Relaxed structures: Ti2SiGe

One point defect at a time was put into strained Ti2SiGe: Ti-on-Si antisite; Ti vacancy (site 1 of 2); Ti vacancy (site 2 of 2). The perfect cell has 32 atoms. Its lattice was held, and the atoms relaxed.

A neutral Ti-on-Si antisite in Ti2SiGe (Pmmm), under -1.2% of biaxial strain in the (100) plane (on the ordered crystal's own axes), 32-atom cell, relaxed in PBE:
{"group": "Fmmm", "cell": {"a": 8.787, "b": 14.828, "c": 14.982}, "sites": [["Ge", "16k", 0.25, 0.1261, 0.25], ["Ge", "16o", 0.2309, 0.1236, 0.5], ["Si", "4a", 0, 0, 0], ["Si", "8c", 0, 0.25, 0.25], ["Si", "8h", 0, 0.2455, 0.5], ["Si", "8i", 0, 0, 0.2463], ["Ti", "4b", 0, 0, 0.5], ["Ti", "16j", 0.25, 0.25, 0.1247], ["Ti", "16m", 0, 0.1274, 0.12], ["Ti", "16m", 0, 0.1276, 0.3685], ["Ti", "16n", 0.2472, 0, 0.1262]]}

A neutral Ti vacancy (site 1 of 2) in Ti2SiGe (Pmmm), under -1.2% of biaxial strain in the (100) plane (on the ordered crystal's own axes), 32-atom cell, relaxed in PBE:
{"group": "Fmmm", "cell": {"a": 8.787, "b": 14.828, "c": 14.982}, "sites": [["Ge", "16m", 0, 0.1196, 0.3768], ["Ge", "16m", 0, 0.1267, 0.1237], ["Si", "16j", 0.25, 0.25, 0.1242], ["Si", "16n", 0.2496, 0, 0.3739], ["Ti", "4a", 0, 0, 0], ["Ti", "8c", 0, 0.25, 0.25], ["Ti", "8h", 0, 0.2493, 0.5], ["Ti", "8i", 0, 0, 0.2451], ["Ti", "16k", 0.25, 0.1253, 0.25], ["Ti", "16o", 0.2426, 0.1243, 0.5]]}

A neutral Ti vacancy (site 2 of 2) in Ti2SiGe (Pmmm), under -1.2% of biaxial strain in the (100) plane (on the ordered crystal's own axes), 32-atom cell, relaxed in PBE:
{"group": "Fmmm", "cell": {"a": 8.787, "b": 14.828, "c": 14.982}, "sites": [["Ge", "16j", 0.25, 0.25, 0.1244], ["Ge", "16n", 0.2365, 0, 0.3752], ["Si", "16m", 0, 0.1235, 0.374], ["Si", "16m", 0, 0.126, 0.1231], ["Ti", "4a", 0, 0, 0], ["Ti", "8c", 0, 0.25, 0.25], ["Ti", "8h", 0, 0.2479, 0], ["Ti", "8i", 0, 0, 0.2414], ["Ti", "16k", 0.25, 0.1246, 0.25], ["Ti", "16o", 0.2359, 0.124, 0.5]]}
